Relaxed structures: Bi2CuO4

In Bi2CuO4, one Bi atom in 8 was replaced by Ni or Pt. All runs used one cell of 28 atoms, in which the atoms and the lattice relaxed.

Bi2CuO4 (P4/ncc), spin-polarized, not the ground state, relaxed in PBEsol:
{"group": "P4/ncc", "origin": 2, "cell": {"a": 8.373, "c": 5.897}, "sites": [["Bi", "8f", 0.083, 0.583, 0.25], ["Cu", "4c", 0.25, 0.25, 0.4231], ["O", "16g", 0.0435, 0.1493, 0.9088]]}

Bi2CuO4 (P4/ncc), spin-polarized, not the ground state, relaxed in HSEsol:
{"group": "P4/ncc", "origin": 2, "cell": {"a": 8.421, "c": 5.785}, "sites": [["Bi", "8f", 0.0815, 0.5815, 0.25], ["Cu", "4c", 0.25, 0.25, 0.4233], ["O", "16g", 0.0496, 0.1426, 0.911]]}

Ni substituting for Bi in Bi2CuO4 (P4/ncc), 1 in 8, spin-polarized, not the ground state, relaxed in PBEsol:
28
Lattice="-0.0688 -0.0688 5.8016 8.2988 0.0006 -0.0955 0.0006 8.2988 -0.0955" pbc="T T T"
O 4.994 6.57 0.345
Cu 4.172 8.273 0.317
O 5.866 0.824 0.437
O 2.488 7.504 0.419
O 3.343 1.66 0.515
Bi 6.938 6.903 1.295
Bi 1.362 1.327 1.415
Bi 5.478 2.787 1.355
Ni 2.399 5.866 1.355
O 6.605 4.922 2.195
O 7.441 2.399 2.273
O 0.761 5.777 2.291
O 1.695 3.271 2.365
Cu -0.008 4.093 2.393
O 3.227 6.436 3.088
Cu 4.075 8.204 3.139
O 4.936 1.649 3.33
O 5.793 7.394 3.267
O 2.388 0.769 3.418
Bi 5.434 5.46 4.194
Bi 6.881 1.315 4.256
Bi 2.736 2.762 4.317
Bi 1.395 6.801 4.256
O 7.427 5.808 5.093
O 0.802 2.404 5.245
O 6.548 3.26 5.182
Cu -0.008 4.121 5.373
O 1.761 4.969 5.423

Ni substituting for Bi in Bi2CuO4 (P4/ncc), 1 in 8, spin-polarized, not the ground state, relaxed in r2SCAN (doubtful):
28
Lattice="-0.0588 -0.0588 5.8 8.3622 -0.0109 -0.0806 -0.0109 8.3622 -0.0806" pbc="T T T"
O 5.866 0.834 0.436
O 5.003 6.624 0.394
O 2.479 7.58 0.434
Cu 4.175 8.327 0.352
O 3.356 1.664 0.509
Bi 6.974 6.919 1.334
Bi 1.403 1.348 1.404
Bi 5.536 2.786 1.369
Ni 2.439 5.883 1.369
O 6.658 4.966 2.23
O 7.488 2.456 2.303
O 1.698 3.319 2.345
O 0.742 5.842 2.305
Cu -0.005 4.147 2.387
O 3.238 6.506 3.15
Cu 4.113 8.267 3.164
O 5.035 1.627 3.322
O 5.817 7.404 3.313
O 2.448 0.831 3.379
Bi 5.47 5.51 4.241
Bi 6.939 1.324 4.269
Bi 2.753 2.793 4.298
Bi 1.418 6.845 4.269
O 0.859 2.446 5.225
O 6.636 3.228 5.217
O 7.432 5.815 5.16
Cu -0.004 4.15 5.375
O 1.756 5.025 5.389

Ni substituting for Bi in Bi2CuO4 (P4/ncc), 1 in 8, spin-polarized, not the ground state, relaxed in HSE06 (doubtful):
28
Lattice="-0.0356 -0.0356 5.8227 8.4346 -0.0169 -0.0469 -0.0169 8.4346 -0.0469" pbc="T T T"
O 5.09 6.713 0.371
O 2.479 7.622 0.353
Cu 4.203 8.415 0.369
O 5.914 0.879 0.463
O 3.346 1.682 0.572
Bi 5.617 2.783 1.409
Ni 2.421 5.979 1.409
Bi 6.976 6.984 1.356
Bi 1.416 1.424 1.461
O 6.718 5.054 2.245
O 7.521 2.486 2.355
O 1.687 3.31 2.447
Cu -0.016 4.197 2.448
O 0.778 5.92 2.465
O 3.286 6.591 3.167
Cu 4.166 8.351 3.229
O 5.878 7.476 3.315
O 5.091 1.638 3.378
O 2.482 0.814 3.464
Bi 6.984 1.38 4.32
Bi 5.613 5.591 4.266
Bi 1.522 6.842 4.32
Bi 2.773 2.751 4.374
O 7.55 5.883 5.176
O 0.888 2.486 5.325
O 6.727 3.273 5.262
Cu 0.013 4.198 5.411
O 1.774 5.078 5.473

Pt substituting for Bi in Bi2CuO4 (P4/ncc), 1 in 8, spin-polarized, not the ground state, relaxed in PBEsol:
28
Lattice="0.0199 0.0199 5.9294 8.204 -0.0997 0.0289 -0.0997 8.204 0.0289" pbc="T T T"
O 3.407 1.724 0.428
Cu 4.024 8.117 0.455
O 5.888 0.619 0.583
O 2.263 7.459 0.625
O 4.501 6.171 0.716
Bi 1.452 1.518 1.429
Bi 5.492 2.622 1.511
Pt 2.439 5.675 1.511
Bi 6.596 6.662 1.593
O 1.943 3.613 2.306
O 7.495 2.226 2.44
O 0.655 5.851 2.398
Cu -0.002 4.09 2.567
O 6.39 4.708 2.595
O 3.085 6.357 3.316
Cu 3.973 8.11 3.409
O 2.396 0.863 3.482
O 4.952 1.624 3.556
O 5.666 7.251 3.652
Bi 2.856 2.8 4.405
Bi 6.902 1.232 4.476
Bi 5.334 5.278 4.547
Bi 1.258 6.876 4.476
O 0.883 2.468 5.3
O 6.511 3.183 5.396
Cu 0.024 4.161 5.543
O 7.271 5.738 5.47
O 1.778 5.05 5.636
